Monoclinic MgPb2SnS4 from first principles

The starting structure is that of PbSnSe2 (R-3m), with Se replaced by S and half of the Sn replaced by Mg in one ordered arrangement.

Method
We optimised the atoms and lattice with plane-wave PBEsol in our DFT code, keeping the symmetry. We then ran the hybrid HSE06 (VASP) on the result. For comparison we relaxed it with the machine-learned potential PET-OMat-S and r2SCAN (our DFT code).

Computing times, on virtual CPUs of a shared AMD EPYC server
Method | k-points | One run
PBEsol (our DFT code) | 7×7×4 | 43 s on 1 CPU
r2SCAN (our DFT code) | 7×7×4 | 34 s on 1 CPU
TM (VASP) | 7×7×4 | not given
LC-ωPBE (VASP) | 4×4×2 | not given
HSE06 (VASP) | 4×4×2 | not given
PET-OMat-S | n/a | under 1 s on 1 CPU
One run is the wall time to compute the 8-atom cell from scratch, at fixed geometry with those k-points, plus any analysis of its bands, orbitals and charges, which differs between methods.

Spin-orbit coupling is left out of the properties listed below, though the crystal holds Pb. The formation energy's elemental references include the S8 molecule. A review of the runs doubts the band gap from LC-ωPBE (VASP), as the step to a band edge, which was taken from another method's bands, may not hold here.

Properties
Band gap (eV): PBEsol gives 0.27, HSE06 gives 0.76, r2SCAN gives 0.65
Formation energy (eV/atom): PBEsol gives −0.735, PET-OMat-S gives −0.697, r2SCAN gives −0.829
Volume per atom (Å³): PBEsol gives 23.21, PET-OMat-S gives 24.30, r2SCAN gives 23.98
Bulk modulus (GPa): PBEsol gives 61, PET-OMat-S gives 53, r2SCAN gives 57
Harmonic-mean electron mass (m_e): r2SCAN gives 0.272
Harmonic-mean hole mass (m_e): r2SCAN gives 0.27
Shear modulus (GPa): PBEsol gives 31, PET-OMat-S gives 28, r2SCAN gives 31

LC-ωPBE typically makes a semiconductor's gap 4.5 eV too wide. The hybrid LC-ωPBE in the program VASP disagrees on the band gap, giving 4.55 eV.

Stability
At 0 K, PBEsol finds no imaginary vibration at the zone centre.

Structure
Monoclinic, C2/m (No. 12), with a = 13.425 Å, b = 4.013 Å, c = 7.009 Å, β = 100.4°
Mg 2c (0, 0, 1/2)
S 4i (0.6096, 0, 0.388), 4i (0.1158, 0, 0.851)
Sn 2b (0, 1/2, 0)
Pb 4i (0.2514, 0, 0.256)

Mg has 6 S at 2.66 to 2.69 Å; Sn has 6 S at 2.85 Å; Pb has 6 S at 2.83 to 3.08 Å.